Relaxed structures: Co3Ag

Films of Co3Ag with (100) faces were cut to different thicknesses. Each has the bulk's composition, and bare surfaces. The in-plane lattice was held at the bulk's, and all atoms relaxed.

The (100) surface of Co3Ag (Pmmn), 4.1 Å film, spin-polarized, relaxed in PBEsol (Quantum ESPRESSO):
8
Lattice="5.1226 0 0 0 4.5744 0 0 0 15.0561" pbc="T T F"
Ag 2.561 1.543 6.132
Co 1.186 3.848 6.621
Co 3.937 3.848 6.621
Co 0 1.534 6.757
Co 2.561 3.041 8.299
Co 1.376 0.726 8.436
Co 3.747 0.726 8.436
Ag 0 3.032 8.924

The (100) surface of Co3Ag (Pmmn), 6.2 Å film, spin-polarized, relaxed in PBEsol (Quantum ESPRESSO):
12
Lattice="5.1226 0 0 0 4.5744 0 0 0 17.1123" pbc="T T F"
Ag 2.561 1.631 6.253
Co 0 1.296 6.639
Co 1.332 3.921 6.611
Co 3.791 3.921 6.611
Co 1.369 0.747 8.556
Co 3.754 0.747 8.556
Ag 0 2.981 8.556
Co 2.561 3.07 8.556
Co 0 1.296 10.474
Co 1.332 3.921 10.501
Co 3.791 3.921 10.501
Ag 2.561 1.631 10.859

The (100) surface of Co3Ag (Pmmn), 8.2 Å film, spin-polarized, relaxed in PBEsol (Quantum ESPRESSO):
16
Lattice="5.1226 0 0 0 4.5744 0 0 0 19.1684" pbc="T T F"
Ag 2.561 1.571 6.285
Co 0 1.365 6.616
Co 1.231 3.859 6.567
Co 3.892 3.859 6.567
Co 1.303 0.669 8.497
Co 3.819 0.669 8.497
Co 2.561 3.172 8.452
Ag 0 2.937 8.641
Ag 2.561 1.637 10.527
Co 0 1.402 10.717
Co 1.258 3.906 10.671
Co 3.865 3.906 10.671
Co 1.331 0.716 12.601
Co 3.792 0.716 12.601
Co 2.561 3.209 12.553
Ag 0 3.003 12.883
